Relaxed structures: Sc4AgZn

Films of Sc4AgZn with (110) faces were cut to different thicknesses. Each has the bulk's composition, and bare surfaces. The in-plane lattice was held at the bulk's, and all atoms relaxed.

Sc4AgZn (P4/mmm), relaxed in PBEsol:
{"group": "P4/mmm", "cell": {"a": 3.256, "c": 11.661}, "sites": [["Ag", "1a", 0, 0, 0], ["Sc", "2g", 0, 0, 0.3561], ["Sc", "2h", 0.5, 0.5, 0.1557], ["Zn", "1d", 0.5, 0.5, 0.5]]}

Sc4AgZn (P4/mmm), relaxed in r2SCAN+rVV10:
{"group": "P4/mmm", "cell": {"a": 3.278, "c": 11.807}, "sites": [["Ag", "1a", 0, 0, 0], ["Sc", "2g", 0, 0, 0.3574], ["Sc", "2h", 0.5, 0.5, 0.154], ["Zn", "1d", 0.5, 0.5, 0.5]]}

The (110) surface of Sc4AgZn (P4/mmm), 4.6 Å film, relaxed in r2SCAN:
12
Lattice="11.8418 0 0 0 4.6551 0 0 0 15.302" pbc="T T F"
Zn 5.921 0 6.51
Sc 1.869 0 6.621
Sc 9.973 0 6.621
Ag 0 2.328 6.626
Sc 4.18 2.328 6.658
Sc 7.662 2.328 6.658
Sc 4.18 0 8.644
Sc 7.662 0 8.644
Ag 0 0 8.676
Sc 1.869 2.328 8.681
Sc 9.973 2.328 8.681
Zn 5.921 2.328 8.792

The (110) surface of Sc4AgZn (P4/mmm), 4.6 Å film, relaxed in PBEsol:
12
Lattice="11.6612 0 0 0 4.6041 0 0 0 15.302" pbc="T T F"
Zn 5.831 0 6.532
Sc 1.844 0 6.609
Sc 9.817 0 6.609
Ag 0 2.302 6.648
Sc 4.105 2.302 6.664
Sc 7.556 2.302 6.664
Sc 4.105 0 8.638
Sc 7.556 0 8.638
Ag 0 0 8.654
Sc 1.844 2.302 8.693
Sc 9.817 2.302 8.693
Zn 5.831 2.302 8.769

The (110) surface of Sc4AgZn (P4/mmm), 4.6 Å film, relaxed in r2SCAN+rVV10:
12
Lattice="11.808 0 0 0 4.6362 0 0 0 15.302" pbc="T T F"
Zn 5.904 0 6.519
Sc 1.861 0 6.613
Sc 9.947 0 6.613
Ag 0 2.318 6.635
Sc 4.166 2.318 6.651
Sc 7.642 2.318 6.651
Ag 0 0 8.667
Sc 4.166 0 8.651
Sc 7.642 0 8.651
Sc 1.861 2.318 8.689
Sc 9.947 2.318 8.689
Zn 5.904 2.318 8.783

The (110) surface of Sc4AgZn (P4/mmm), 6.9 Å film, relaxed in r2SCAN:
18
Lattice="11.8418 0 0 0 4.6551 0 0 0 17.604" pbc="T T F"
Sc 1.789 0 6.608
Zn 5.921 0 6.564
Sc 10.052 0 6.608
Sc 4.267 2.328 6.562
Sc 7.575 2.328 6.562
Ag 0 2.328 6.71
Ag 0 0 8.802
Sc 4.133 0 8.802
Sc 7.709 0 8.802
Sc 2.006 2.328 8.802
Zn 5.921 2.328 8.802
Sc 9.836 2.328 8.802
Ag 0 2.328 10.894
Sc 1.789 0 10.996
Zn 5.921 0 11.04
Sc 10.052 0 10.996
Sc 4.267 2.328 11.042
Sc 7.575 2.328 11.042

The (110) surface of Sc4AgZn (P4/mmm), 6.9 Å film, relaxed in PBEsol:
18
Lattice="11.6612 0 0 0 4.6041 0 0 0 17.604" pbc="T T F"
Sc 1.77 0 6.625
Zn 5.831 0 6.593
Sc 9.892 0 6.625
Sc 4.189 2.302 6.581
Sc 7.472 2.302 6.581
Ag 0 2.302 6.73
Ag 0 0 8.802
Sc 4.058 0 8.802
Sc 7.603 0 8.802
Sc 1.989 2.302 8.802
Zn 5.831 2.302 8.802
Sc 9.672 2.302 8.802
Ag 0 2.302 10.874
Sc 1.77 0 10.979
Zn 5.831 0 11.011
Sc 9.892 0 10.979
Sc 4.189 2.302 11.023
Sc 7.472 2.302 11.023

The (110) surface of Sc4AgZn (P4/mmm), 6.9 Å film, relaxed in r2SCAN+rVV10:
18
Lattice="11.808 0 0 0 4.6362 0 0 0 17.604" pbc="T T F"
Sc 1.782 0 6.603
Zn 5.904 0 6.572
Sc 10.026 0 6.603
Sc 4.254 2.318 6.559
Sc 7.554 2.318 6.559
Ag 0 2.318 6.727
Ag 0 0 8.802
Sc 4.123 0 8.802
Sc 7.685 0 8.802
Sc 2.002 2.318 8.802
Zn 5.904 2.318 8.802
Sc 9.806 2.318 8.802
Ag 0 2.318 10.877
Sc 1.782 0 11.001
Zn 5.904 0 11.032
Sc 10.026 0 11.001
Sc 4.254 2.318 11.045
Sc 7.554 2.318 11.045

The (110) surface of Sc4AgZn (P4/mmm), 9.2 Å film, relaxed in r2SCAN:
24
Lattice="11.8418 0 0 0 4.6551 0 0 0 19.906" pbc="T T F"
Zn 5.921 0 6.521
Sc 1.797 0 6.601
Sc 10.045 0 6.601
Ag 0 2.328 6.607
Sc 4.232 2.328 6.606
Sc 7.61 2.328 6.606
Sc 4.166 0 8.723
Sc 7.676 0 8.723
Sc 1.876 2.328 8.739
Sc 9.966 2.328 8.739
Ag 0 0 8.829
Zn 5.921 2.328 8.875
Zn 5.921 0 11.031
Ag 0 2.328 11.077
Sc 1.876 0 11.167
Sc 9.966 0 11.167
Sc 4.166 2.328 11.183
Sc 7.676 2.328 11.183
Ag 0 0 13.299
Sc 4.232 0 13.3
Sc 7.61 0 13.3
Sc 1.797 2.328 13.305
Sc 10.045 2.328 13.305
Zn 5.921 2.328 13.385

The (110) surface of Sc4AgZn (P4/mmm), 9.2 Å film, relaxed in PBEsol:
24
Lattice="11.6612 0 0 0 4.6041 0 0 0 19.906" pbc="T T F"
Sc 1.763 0 6.62
Zn 5.831 0 6.568
Sc 9.898 0 6.62
Sc 4.167 2.302 6.631
Sc 7.494 2.302 6.631
Ag 0 2.302 6.657
Sc 4.077 0 8.744
Sc 7.584 0 8.744
Ag 0 0 8.836
Sc 1.873 2.302 8.772
Sc 9.789 2.302 8.772
Zn 5.831 2.302 8.882
Zn 5.831 0 11.024
Sc 1.873 0 11.134
Sc 9.789 0 11.134
Ag 0 2.302 11.07
Sc 4.077 2.302 11.162
Sc 7.584 2.302 11.162
Ag 0 0 13.249
Sc 4.167 0 13.275
Sc 7.494 0 13.275
Sc 1.763 2.302 13.286
Zn 5.831 2.302 13.338
Sc 9.898 2.302 13.286

The (110) surface of Sc4AgZn (P4/mmm), 9.2 Å film, relaxed in r2SCAN+rVV10:
24
Lattice="11.808 0 0 0 4.6362 0 0 0 19.906" pbc="T T F"
Zn 5.904 0 6.536
Sc 1.788 0 6.601
Sc 10.02 0 6.601
Ag 0 2.318 6.629
Sc 4.221 2.318 6.605
Sc 7.587 2.318 6.605
Sc 4.152 0 8.731
Sc 7.656 0 8.731
Sc 1.873 2.318 8.749
Sc 9.935 2.318 8.749
Ag 0 0 8.835
Zn 5.904 2.318 8.873
Zn 5.904 0 11.033
Ag 0 2.318 11.071
Sc 1.873 0 11.157
Sc 9.935 0 11.157
Sc 4.152 2.318 11.175
Sc 7.656 2.318 11.175
Ag 0 0 13.277
Sc 4.221 0 13.301
Sc 7.587 0 13.301
Sc 1.788 2.318 13.305
Sc 10.02 2.318 13.305
Zn 5.904 2.318 13.37
